Relaxed structures: SrCaAg

Films of SrCaAg with (001) faces were cut to different thicknesses. Each has the bulk's composition, and bare surfaces. Indices refer to the conventional cell of the ordered crystal (C2/m). The in-plane lattice was held at the bulk's, and all atoms relaxed.

SrCaAg (C2/m), relaxed in r2SCAN+SOC:
{"group": "C2/m", "cell": {"a": 13.24, "b": 4.386, "c": 8.99, "beta": 125.42}, "sites": [["Ag", "4i", 0.1251, 0.5, 0.6748], ["Ca", "4i", 0.1792, 0.5, 0.0821], ["Sr", "4i", 0.0785, 0, 0.3602]]}

The (001) surface of SrCaAg (C2/m), 7.2 Å film, relaxed in r2SCAN:
6
Lattice="6.9722 0.0608 0 -1.416 4.1516 0 0 0 19.0639" pbc="T T F"
Ca 1.381 2.788 6.546
Ag 2.952 1.007 8.414
Sr 4.809 3.958 8.426
Ag 4.659 1.589 10.65
Sr 1.385 2.79 10.638
Ca 4.814 3.959 12.517

The (001) surface of SrCaAg (C2/m), 7.2 Å film, relaxed in PBEsol:
6
Lattice="6.7516 -0.0001 0 -1.4072 4.1258 0 0 0 19.0639" pbc="T T F"
Ca 1.327 2.756 6.568
Ag 2.826 0.964 8.423
Sr 4.645 3.887 8.454
Ag 4.522 1.542 10.641
Sr 1.296 2.745 10.609
Ca 4.614 3.877 12.496

The (001) surface of SrCaAg (C2/m), 7.2 Å film, relaxed in r2SCAN+SOC:
6
Lattice="6.9728 0.0609 0 -1.416 4.1517 0 0 0 19.0639" pbc="T T F"
Ca 1.383 2.789 6.549
Ag 2.953 1.007 8.416
Sr 4.81 3.958 8.427
Ag 4.659 1.589 10.648
Sr 1.386 2.79 10.637
Ca 4.813 3.959 12.515

The (001) surface of SrCaAg (C2/m), 14.5 Å film, relaxed in r2SCAN:
12
Lattice="6.9722 0.0608 0 -1.416 4.1516 0 0 0 26.2944" pbc="T T F"
Ca 1.342 2.775 6.471
Ag 2.976 1.015 8.314
Sr 4.742 3.935 8.4
Sr 1.376 2.787 10.519
Ag 4.505 1.537 10.748
Ca 5.043 4.037 12.531
Ca 3.207 1.094 13.763
Ag 3.744 3.594 15.547
Sr -0.099 2.284 15.775
Sr 3.507 1.196 17.894
Ag 5.274 4.116 17.981
Ca -0.065 2.295 19.823

The (001) surface of SrCaAg (C2/m), 14.5 Å film, relaxed in PBEsol:
12
Lattice="6.7516 -0.0001 0 -1.4072 4.1258 0 0 0 26.2944" pbc="T T F"
Ca 1.268 2.735 6.549
Ag 2.823 0.963 8.384
Sr 4.569 3.861 8.477
Sr 1.287 2.742 10.56
Ag 4.365 1.489 10.774
Ca 4.85 3.957 12.55
Ca 3.095 1.056 13.744
Ag 3.579 3.524 15.52
Sr -0.094 2.271 15.734
Sr 3.376 1.151 17.817
Ag 5.122 4.05 17.91
Ca -0.075 2.277 19.745

The (001) surface of SrCaAg (C2/m), 14.5 Å film, relaxed in r2SCAN+SOC:
12
Lattice="6.9728 0.0609 0 -1.416 4.1517 0 0 0 26.2944" pbc="T T F"
Ca 1.345 2.776 6.476
Ag 2.977 1.015 8.317
Sr 4.744 3.935 8.403
Sr 1.377 2.787 10.521
Ag 4.505 1.537 10.748
Ca 5.042 4.037 12.531
Ca 3.208 1.094 13.763
Ag 3.745 3.595 15.546
Sr -0.099 2.283 15.774
Sr 3.507 1.196 17.891
Ag 5.273 4.116 17.978
Ca -0.068 2.294 19.819

The (001) surface of SrCaAg (C2/m), 21.7 Å film, relaxed in r2SCAN:
18
Lattice="6.9722 0.0608 0 -1.416 4.1516 0 0 0 33.5248" pbc="T T F"
Ca 1.347 2.777 6.408
Ag 2.985 1.018 8.258
Sr 4.757 3.94 8.34
Sr 1.386 2.79 10.464
Ag 4.515 1.54 10.688
Ca 5.043 4.037 12.484
Ca 3.184 1.086 13.704
Ag 3.732 3.59 15.479
Sr -0.146 2.267 15.734
Sr 3.478 1.186 17.791
Ag 5.156 4.076 18.046
Ca 0.148 2.368 19.821
Ca 3.845 3.629 21.041
Ag 5.789 1.975 22.837
Sr 1.945 0.664 23.061
Sr 4.131 3.726 25.185
Ag 0.346 2.435 25.266
Ca 1.985 0.677 27.117

The (001) surface of SrCaAg (C2/m), 21.7 Å film, relaxed in PBEsol:
18
Lattice="6.7516 -0.0001 0 -1.4072 4.1258 0 0 0 33.5248" pbc="T T F"
Ca 1.298 2.746 6.546
Ag 2.851 0.973 8.389
Sr 4.604 3.873 8.477
Sr 1.31 2.75 10.567
Ag 4.388 1.497 10.775
Ca 4.855 3.959 12.561
Ca 3.076 1.049 13.74
Ag 3.553 3.515 15.51
Sr -0.142 2.255 15.741
Sr 3.338 1.139 17.784
Ag 4.988 4.004 18.014
Ca 0.12 2.344 19.785
Ca 3.687 3.56 20.963
Ag 5.56 1.897 22.749
Sr 1.887 0.644 22.958
Sr 3.937 3.646 25.048
Ag 0.345 2.421 25.136
Ca 1.899 0.648 26.979

The (001) surface of SrCaAg (C2/m), 21.7 Å film, relaxed in r2SCAN+SOC:
18
Lattice="6.9728 0.0609 0 -1.416 4.1517 0 0 0 33.5248" pbc="T T F"
Ca 1.347 2.777 6.413
Ag 2.984 1.018 8.262
Sr 4.756 3.939 8.344
Sr 1.386 2.79 10.466
Ag 4.513 1.539 10.69
Ca 5.042 4.037 12.485
Ca 3.185 1.086 13.706
Ag 3.733 3.59 15.48
Sr -0.147 2.267 15.735
Sr 3.479 1.187 17.79
Ag 5.156 4.076 18.044
Ca 0.147 2.368 19.819
Ca 3.847 3.629 21.04
Ag 5.792 1.976 22.835
Sr 1.946 0.664 23.059
Sr 4.133 3.727 25.18
Ag 0.348 2.436 25.263
Ca 1.985 0.677 27.112
